Relaxed structures: Ta6FeRu

In Ta6FeRu, a fraction x of the Fe atoms was replaced by Os. Every composition used one cell of 16 atoms with 2 of these sites, and the atoms and the lattice relaxed.

Ta6FeRu (C2/m), relaxed in r2SCAN (our DFT code):
{"group": "C2/m", "cell": {"a": 9.012, "b": 6.434, "c": 9.029, "beta": 90.03}, "sites": [["Fe", "4i", 0.126, 0.5, 0.3767], ["Ru", "4i", 0.1252, 0.5, 0.8737], ["Ta", "4i", 0.1225, 0, 0.8739], ["Ta", "4i", 0.1226, 0, 0.3759], ["Ta", "8j", 0.124, 0.2572, 0.6221], ["Ta", "8j", 0.1244, 0.2558, 0.1277]]}

Ta6FeRu (C2/m), relaxed in PBEsol (our DFT code):
{"group": "C2/m", "cell": {"a": 8.985, "b": 6.381, "c": 8.963, "beta": 90.02}, "sites": [["Fe", "4i", 0.1271, 0.5, 0.3763], ["Ru", "4i", 0.1253, 0.5, 0.8739], ["Ta", "4i", 0.123, 0, 0.8738], ["Ta", "4i", 0.1234, 0, 0.376], ["Ta", "8j", 0.1239, 0.2571, 0.622], ["Ta", "8j", 0.1247, 0.2555, 0.1278]]}

Ta6FeRu (C2/m), relaxed in optPBE-vdW (VASP):
{"group": "C2/m", "cell": {"a": 9.099, "b": 6.473, "c": 9.085, "beta": 90.01}, "sites": [["Fe", "4i", 0.127, 0.5, 0.3765], ["Ru", "4i", 0.1255, 0.5, 0.8738], ["Ta", "4i", 0.1226, 0, 0.8738], ["Ta", "4i", 0.1228, 0, 0.3759], ["Ta", "8j", 0.1239, 0.2572, 0.622], ["Ta", "8j", 0.1245, 0.2557, 0.1278]]}

Ta6FeRu (C2/m), relaxed in r2SCAN+rVV10 (our DFT code):
{"group": "C2/m", "cell": {"a": 8.988, "b": 6.413, "c": 9.002, "beta": 90.03}, "sites": [["Fe", "4i", 0.126, 0.5, 0.3766], ["Ru", "4i", 0.1251, 0.5, 0.8737], ["Ta", "4i", 0.1226, 0, 0.8739], ["Ta", "4i", 0.1227, 0, 0.3759], ["Ta", "8j", 0.124, 0.2572, 0.6221], ["Ta", "8j", 0.1245, 0.2558, 0.1278]]}

Ta6FeRu (C2/m), relaxed in HSE06 (our DFT code):
{"group": "C2/m", "cell": {"a": 8.973, "b": 6.464, "c": 9.036, "beta": 90.04}, "sites": [["Fe", "4i", 0.1239, 0.5, 0.3764], ["Ru", "4i", 0.1242, 0.5, 0.8736], ["Ta", "4i", 0.121, 0, 0.3755], ["Ta", "4i", 0.1212, 0, 0.8745], ["Ta", "8j", 0.124, 0.2579, 0.6224], ["Ta", "8j", 0.1246, 0.2566, 0.1274]]}

Ta12FeOsRu2 (Cm), relaxed in PBEsol (our DFT code):
{"group": "Cm", "cell": {"a": 9.01, "b": 6.409, "c": 9.016, "beta": 90.01}, "sites": [["Fe", "2a", 0.3729, 0, 0.3749], ["Os", "2a", 0.1262, 0.5, 0.6239], ["Ru", "2a", 0.1257, 0.5, 0.1261], ["Ru", "2a", 0.3745, 0, 0.8752], ["Ta", "2a", 0.123, 0, 0.624], ["Ta", "2a", 0.1231, 0, 0.1259], ["Ta", "2a", 0.3769, 0.5, 0.3746], ["Ta", "2a", 0.377, 0.5, 0.8754], ["Ta", "4b", 0.1246, 0.2543, 0.375], ["Ta", "4b", 0.1249, 0.2533, 0.8749], ["Ta", "4b", 0.3752, 0.2447, 0.6224], ["Ta", "4b", 0.3757, 0.2441, 0.1277]]}

Ta12FeOsRu2 (Cm), relaxed in optPBE-vdW (VASP):
{"group": "Cm", "cell": {"a": 9.124, "b": 6.498, "c": 9.137, "beta": 90.01}, "sites": [["Fe", "2a", 0.3724, 0, 0.3748], ["Os", "2a", 0.1264, 0.5, 0.6238], ["Ru", "2a", 0.1259, 0.5, 0.1262], ["Ru", "2a", 0.374, 0, 0.8752], ["Ta", "2a", 0.1226, 0, 0.6241], ["Ta", "2a", 0.1226, 0, 0.1259], ["Ta", "2a", 0.3775, 0.5, 0.8754], ["Ta", "2a", 0.3776, 0.5, 0.3745], ["Ta", "4b", 0.1246, 0.2544, 0.3751], ["Ta", "4b", 0.1248, 0.2535, 0.8749], ["Ta", "4b", 0.3753, 0.2446, 0.6224], ["Ta", "4b", 0.3758, 0.2439, 0.1277]]}

Ta12FeOsRu2 (Cm), relaxed in r2SCAN+rVV10 (our DFT code):
{"group": "Cm", "cell": {"a": 9.018, "b": 6.439, "c": 9.047, "beta": 90.01}, "sites": [["Fe", "2a", 0.1264, 0.5, 0.625], ["Os", "2a", 0.3741, 0, 0.3763], ["Ru", "2a", 0.1255, 0.5, 0.1249], ["Ru", "2a", 0.3747, 0, 0.8737], ["Ta", "2a", 0.1225, 0, 0.6254], ["Ta", "2a", 0.1226, 0, 0.1246], ["Ta", "2a", 0.3774, 0.5, 0.8742], ["Ta", "2a", 0.3774, 0.5, 0.3759], ["Ta", "4b", 0.1242, 0.2561, 0.8723], ["Ta", "4b", 0.1248, 0.2554, 0.3776], ["Ta", "4b", 0.3753, 0.2464, 0.1251], ["Ta", "4b", 0.3754, 0.2456, 0.6249]]}

Ta12FeOsRu2 (Cm), relaxed in HSE06 (our DFT code):
{"group": "Cm", "cell": {"a": 9.008, "b": 6.482, "c": 9.07, "beta": 90.01}, "sites": [["Fe", "2a", 0.3754, 0, 0.625], ["Os", "2a", 0.1254, 0.5, 0.3764], ["Ru", "2a", 0.1244, 0.5, 0.8736], ["Ru", "2a", 0.3748, 0, 0.1249], ["Ta", "2a", 0.1209, 0, 0.8746], ["Ta", "2a", 0.1211, 0, 0.3755], ["Ta", "2a", 0.3784, 0.5, 0.1246], ["Ta", "2a", 0.379, 0.5, 0.6253], ["Ta", "4b", 0.1246, 0.2542, 0.1252], ["Ta", "4b", 0.1248, 0.2549, 0.625], ["Ta", "4b", 0.3751, 0.2439, 0.3773], ["Ta", "4b", 0.3758, 0.2431, 0.8727]]}

Ta6OsRu (C2/m), relaxed in PBEsol (our DFT code):
{"group": "C2/m", "cell": {"a": 9.038, "b": 6.433, "c": 9.06, "beta": 90.01}, "sites": [["Os", "4i", 0.1264, 0.5, 0.6252], ["Ru", "4i", 0.1257, 0.5, 0.1248], ["Ta", "4i", 0.123, 0, 0.1246], ["Ta", "4i", 0.123, 0, 0.6254], ["Ta", "8j", 0.1246, 0.2536, 0.8749], ["Ta", "8j", 0.1251, 0.2531, 0.375]]}

Ta6OsRu (C2/m), relaxed in optPBE-vdW (VASP):
{"group": "C2/m", "cell": {"a": 9.149, "b": 6.522, "c": 9.18, "beta": 90.0}, "sites": [["Os", "4i", 0.1269, 0.5, 0.6252], ["Ru", "4i", 0.1262, 0.5, 0.1248], ["Ta", "4i", 0.1224, 0, 0.1246], ["Ta", "4i", 0.1224, 0, 0.6254], ["Ta", "8j", 0.1245, 0.2538, 0.8748], ["Ta", "8j", 0.125, 0.2532, 0.3751]]}

Ta6OsRu (C2/m), relaxed in HSE06 (our DFT code):
{"group": "C2/m", "cell": {"a": 9.035, "b": 6.498, "c": 9.098, "beta": 90.0}, "sites": [["Os", "4i", 0.1262, 0.5, 0.6251], ["Ru", "4i", 0.1252, 0.5, 0.1249], ["Ta", "4i", 0.1212, 0, 0.1247], ["Ta", "4i", 0.1213, 0, 0.6253], ["Ta", "8j", 0.1245, 0.2545, 0.8749], ["Ta", "8j", 0.1251, 0.2538, 0.3751]]}
